Relaxed structures: RuGe

Biaxial strain was applied to RuGe in the (001) plane. Positive strain is tensile. The atoms and the rest of the lattice relaxed, so that the only stress is the imposed one.

RuGe (P213), -3% biaxial strain in the (001) plane, relaxed in PBEsol (GPAW):
{"group": "P2_12_12_1", "cell": {"a": 4.685, "b": 4.685, "c": 5.023}, "sites": [["Ge", "4a", 0.1611, 0.6526, 0.1711], ["Ru", "4a", 0.1386, 0.8731, 0.6296]]}

RuGe (P213), -1.5% biaxial strain in the (001) plane, relaxed in PBEsol (GPAW):
{"group": "P2_12_12_1", "cell": {"a": 4.757, "b": 4.757, "c": 4.92}, "sites": [["Ge", "4a", 0.1621, 0.658, 0.1669], ["Ru", "4a", 0.1344, 0.8712, 0.6298]]}

RuGe (P213), +1.5% biaxial strain in the (001) plane, relaxed in PBEsol (GPAW):
{"group": "P2_12_12_1", "cell": {"a": 4.75, "b": 4.902, "c": 4.902}, "sites": [["Ge", "4a", 0.1595, 0.1635, 0.6668], ["Ru", "4a", 0.1304, 0.3743, 0.1305]]}

RuGe (P213), +3% biaxial strain in the (001) plane, relaxed in PBEsol (GPAW):
{"group": "P2_12_12_1", "cell": {"a": 4.679, "b": 4.974, "c": 4.974}, "sites": [["Ge", "4a", 0.1567, 0.1641, 0.67], ["Ru", "4a", 0.1308, 0.3786, 0.1302]]}

RuGe (P213), +3% biaxial strain in the (001) plane, other dimensions held, relaxed in PBEsol (GPAW):
{"group": "P2_12_12_1", "cell": {"a": 4.829, "b": 4.974, "c": 4.974}, "sites": [["Ge", "4a", 0.1612, 0.1651, 0.6692], ["Ru", "4a", 0.1262, 0.3787, 0.126]]}
